Tetragonal La2RuNi3Si4 from first principles

The starting structure is that of La2Pd3IrGe4 (P4mm), with Pd replaced by Ni, Ir replaced by Ru, and Ge replaced by Si.

Method
VASP relaxed the atoms and the lattice in PBE, with PBE PAW potentials (Si, Ni_pv, Ru_pv, La), a 520 eV cutoff, Gaussian smearing of 0.1 eV and 7×7×3 k-points along the computed cell's own vectors. The spins are collinear and spin–orbit coupling is left out, so no moment has an orbital part. An atom's moment is the part within a sphere round it, so the atoms' moments needn't add up to the cell's.

Computing times, on virtual CPUs of a shared Intel Xeon server
Method | k-points | Work | Runs | Total CPU time
PBE (VASP) | 7×7×3 | 1 cell of 10 atoms, relaxed | 6 | 4 h
A total includes any relaxation, mostly from another method's geometry, and further runs for band edges, spin states, other properties or references, whose cells and meshes can differ.

The PBE formation energy is against the pure elements, each relaxed by the same method, and has no fitted corrections. In a test on known compounds, such values lay typically 0.05 eV per atom from measured enthalpies, and over 0.18 in one case of ten. It doesn't show whether the crystal is stable against other compounds.

Structure
The crystal is tetragonal, P4mm (No. 99), with a = 4.111 Å, c = 9.831 Å. These and the sites are of the conventional cell, and the computed one has 10 atoms.

Element | Site | Position | Spin moment in PBE (μB)
Si | 1b | 1/2, 1/2, 0.8857 | 0.00
Si | 1a | 0, 0, 0.1233 | 0.00
Si | 2c | 0, 1/2, 0.4908 | 0.00
Ni | 1a | 0, 0, 0.3706 | 0.00
Ni | 2c | 0, 1/2, 0.0037 | 0.00
Ru | 1b | 1/2, 1/2, 0.6279 | 0.00
La | 1b | 1/2, 1/2, 0.2514 | 0.00
La | 1a | 0, 0, 0.7520 | 0.00

Results
Property | Method and value
Net spin moment of the 10-atom cell | PBE gives 0.00 μB
Formation energy | PBE gives −0.735 eV/atom
Volume | PBE gives 16.62 Å³ per atom

In PBE the state given has no atom with a moment of 0.1 μB or more, and no gap or one of under 0.1 eV. Its spins started with sizes of 1.5 μB on Ni. The crystal was first relaxed from a start with parallel spins, and two other patterns of signs were then tried at that geometry. Both ended with much the same moments as the first. An order that wasn't tried may lie lower. The relaxation kept the symmetry of the atoms and their starting spins. Any distortions of under 0.02 Å were then averaged out.